Relaxed structures: TiSiO4

Films of TiSiO4 with (110) faces were cut to different thicknesses. Each has the bulk's composition, and bare surfaces. Indices refer to the conventional cell of the ordered crystal (I41md). The in-plane lattice was held at the bulk's, and all atoms relaxed.

The (110) surface of TiSiO4 (I41md), 4.4 Å film, relaxed in PBE (Quantum ESPRESSO):
12
Lattice="5.2705 -0.0039 0 -2.1346 4.8189 0 0 0 16.9188" pbc="T T F"
O 1.1 2.877 6.437
O 4.551 0.276 6.526
Ti 0.573 1.345 7.279
Si 2.187 3.702 7.503
O 2.434 2.026 8.127
O -1.438 4.22 8.136
O -0.201 2.028 8.792
O 1.197 4.218 8.782
Si -0.448 3.704 9.416
Ti 3.209 1.343 9.64
O 1.915 0.278 10.392
O 3.736 2.875 10.482

The (110) surface of TiSiO4 (I41md), 6.6 Å film, relaxed in PBE (Quantum ESPRESSO):
18
Lattice="5.2705 -0.0039 0 -2.1346 4.8189 0 0 0 19.127" pbc="T T F"
O 4.7 0.177 6.51
O 1.156 2.84 6.451
Ti 0.675 1.292 7.275
Si 2.305 3.635 7.517
O 2.506 2.004 8.108
O -1.361 4.195 8.242
O -0.249 1.993 8.723
O 1.196 4.228 8.734
Ti 3.401 1.174 9.563
Si -0.311 3.571 9.563
O 1.815 0.396 10.393
O 3.492 2.985 10.404
O 0.684 2.863 10.885
O 4.522 0.69 11.019
Si 0.825 1.17 11.61
Ti 2.477 3.547 11.852
O 1.964 1.958 12.617
O -1.572 4.617 12.676

The (110) surface of TiSiO4 (I41md), 8.8 Å film, relaxed in PBE (Quantum ESPRESSO):
24
Lattice="5.2705 -0.0039 0 -2.1346 4.8189 0 0 0 21.3351" pbc="T T F"
O 1.117 2.864 6.403
O 4.61 0.231 6.474
Ti 0.601 1.328 7.237
Si 2.226 3.678 7.472
O 2.447 2.021 8.089
O -1.419 4.235 8.159
O -0.268 2.041 8.698
O 1.169 4.242 8.711
Si -0.375 3.646 9.425
Ti 3.272 1.299 9.607
O 1.875 0.32 10.382
O 3.562 2.985 10.377
O 4.629 0.575 10.958
O 0.808 2.729 10.953
Ti 2.205 3.709 11.728
Si 0.692 1.236 11.91
O 2.236 1.833 12.624
O -1.335 4.451 12.637
O -0.352 1.825 13.176
O 1.379 4.431 13.246
Si 3.293 1.269 13.863
Ti -0.466 3.738 14.098
O 2.184 0.455 14.932
O 3.543 2.64 14.861
